Relaxed structures: CsInBr3

In CsInBr3, one In atom in 6 (site 1 of 2) was replaced by Al, Ge or Cd. All runs used one cell of 30 atoms, in which the atoms and the lattice relaxed.

CsInBr3 (R-3), relaxed in r2SCAN+D3(BJ)-ATM:
{"group": "R-3", "cell": {"a": 8.151, "c": 19.529}, "sites": [["Br", "18f", 0.0227, 0.5473, 0.7461], ["Cs", "6c", 0, 0, 0.25], ["In", "3a", 0, 0, 0], ["In", "3b", 0, 0, 0.5]]}

Al substituting for In (site 1 of 2) in CsInBr3 (R-3), 1 in 6, relaxed in r2SCAN:
{"group": "P-3", "cell": {"a": 8.134, "c": 19.581}, "sites": [["Al", "1a", 0, 0, 0], ["Br", "6g", 0.0206, 0.4829, 0.2512], ["Br", "6g", 0.1132, 0.2908, 0.9257], ["Br", "6g", 0.1496, 0.7946, 0.4104], ["Cs", "2c", 0, 0, 0.246], ["Cs", "2d", "1/3", "2/3", 0.0811], ["Cs", "2d", "1/3", "2/3", 0.5845], ["In", "1b", 0, 0, 0.5], ["In", "2d", "1/3", "2/3", 0.3307], ["In", "2d", "1/3", "2/3", 0.8402]]}

Al substituting for In (site 1 of 2) in CsInBr3 (R-3), 1 in 6, relaxed in PBEsol:
{"group": "P-3", "cell": {"a": 8.054, "c": 19.176}, "sites": [["Al", "1a", 0, 0, 0], ["Br", "6g", 0.0191, 0.4733, 0.2498], ["Br", "6g", 0.1045, 0.2915, 0.9245], ["Br", "6g", 0.1397, 0.7862, 0.4119], ["Cs", "2c", 0, 0, 0.2457], ["Cs", "2d", "1/3", "2/3", 0.0821], ["Cs", "2d", "1/3", "2/3", 0.584], ["In", "1b", 0, 0, 0.5], ["In", "2d", "1/3", "2/3", 0.3306], ["In", "2d", "1/3", "2/3", 0.8406]]}

Al substituting for In (site 1 of 2) in CsInBr3 (R-3), 1 in 6, relaxed in r2SCAN+D3(BJ)-ATM:
{"group": "P-3", "cell": {"a": 8.084, "c": 19.455}, "sites": [["Al", "1a", 0, 0, 0], ["Br", "6g", 0.0192, 0.4828, 0.7491], ["Br", "6g", 0.1146, 0.292, 0.0745], ["Br", "6g", 0.1496, 0.7958, 0.5893], ["Cs", "2c", 0, 0, 0.2465], ["Cs", "2d", "1/3", "2/3", 0.4154], ["Cs", "2d", "1/3", "2/3", 0.9191], ["In", "1b", 0, 0, 0.5], ["In", "2d", "1/3", "2/3", 0.1594], ["In", "2d", "1/3", "2/3", 0.6694]]}

Ge substituting for In (site 1 of 2) in CsInBr3 (R-3), 1 in 6, spin-polarized, relaxed in r2SCAN:
{"group": "P-3", "cell": {"a": 8.046, "c": 19.784}, "sites": [["Br", "6g", 0.0121, 0.516, 0.7458], ["Br", "6g", 0.1516, 0.8316, 0.0809], ["Br", "6g", 0.1642, 0.3488, 0.5887], ["Cs", "2c", 0, 0, 0.2471], ["Cs", "2d", "1/3", "2/3", 0.4148], ["Cs", "2d", "1/3", "2/3", 0.9178], ["Ge", "1a", 0, 0, 0], ["In", "1b", 0, 0, 0.5], ["In", "2d", "1/3", "2/3", 0.1593], ["In", "2d", "1/3", "2/3", 0.6687]]}

Ge substituting for In (site 1 of 2) in CsInBr3 (R-3), 1 in 6, spin-polarized, relaxed in PBEsol:
{"group": "P-3", "cell": {"a": 7.952, "c": 19.503}, "sites": [["Br", "6g", 0.0078, 0.4849, 0.2539], ["Br", "6g", 0.1415, 0.3203, 0.9189], ["Br", "6g", 0.1528, 0.8081, 0.4125], ["Cs", "2c", 0, 0, 0.2464], ["Cs", "2d", "1/3", "2/3", 0.0812], ["Cs", "2d", "1/3", "2/3", 0.5853], ["Ge", "1a", 0, 0, 0], ["In", "1b", 0, 0, 0.5], ["In", "2d", "1/3", "2/3", 0.3314], ["In", "2d", "1/3", "2/3", 0.8394]]}

Cd substituting for In (site 1 of 2) in CsInBr3 (R-3), 1 in 6, relaxed in r2SCAN:
{"group": "P-3", "cell": {"a": 8.022, "c": 19.839}, "sites": [["Br", "6g", 0.0111, 0.5037, 0.7531], ["Br", "6g", 0.1617, 0.3269, 0.0814], ["Br", "6g", 0.1711, 0.8239, 0.594], ["Cd", "1a", 0, 0, 0], ["Cs", "2c", 0, 0, 0.2445], ["Cs", "2d", "1/3", "2/3", 0.412], ["Cs", "2d", "1/3", "2/3", 0.9205], ["In", "1b", 0, 0, 0.5], ["In", "2d", "1/3", "2/3", 0.1621], ["In", "2d", "1/3", "2/3", 0.6719]]}

Cd substituting for In (site 1 of 2) in CsInBr3 (R-3), 1 in 6, relaxed in PBEsol:
{"group": "P-3", "cell": {"a": 7.907, "c": 19.72}, "sites": [["Br", "6g", 0.0081, 0.5019, 0.7555], ["Br", "6g", 0.1623, 0.3283, 0.0809], ["Br", "6g", 0.1667, 0.827, 0.5957], ["Cd", "1a", 0, 0, 0], ["Cs", "2c", 0, 0, 0.2435], ["Cs", "2d", "1/3", "2/3", 0.4044], ["Cs", "2d", "1/3", "2/3", 0.9211], ["In", "1b", 0, 0, 0.5], ["In", "2d", "1/3", "2/3", 0.1617], ["In", "2d", "1/3", "2/3", 0.6718]]}

Cd substituting for In (site 1 of 2) in CsInBr3 (R-3), 1 in 6, relaxed in r2SCAN+D3(BJ)-ATM:
{"group": "P-3", "cell": {"a": 7.98, "c": 19.705}, "sites": [["Br", "6g", 0.0099, 0.5038, 0.2469], ["Br", "6g", 0.162, 0.3273, 0.9185], ["Br", "6g", 0.1718, 0.8255, 0.407], ["Cd", "1a", 0, 0, 0], ["Cs", "2c", 0, 0, 0.2447], ["Cs", "2d", "1/3", "2/3", 0.0798], ["Cs", "2d", "1/3", "2/3", 0.586], ["In", "1b", 0, 0, 0.5], ["In", "2d", "1/3", "2/3", 0.3285], ["In", "2d", "1/3", "2/3", 0.8375]]}
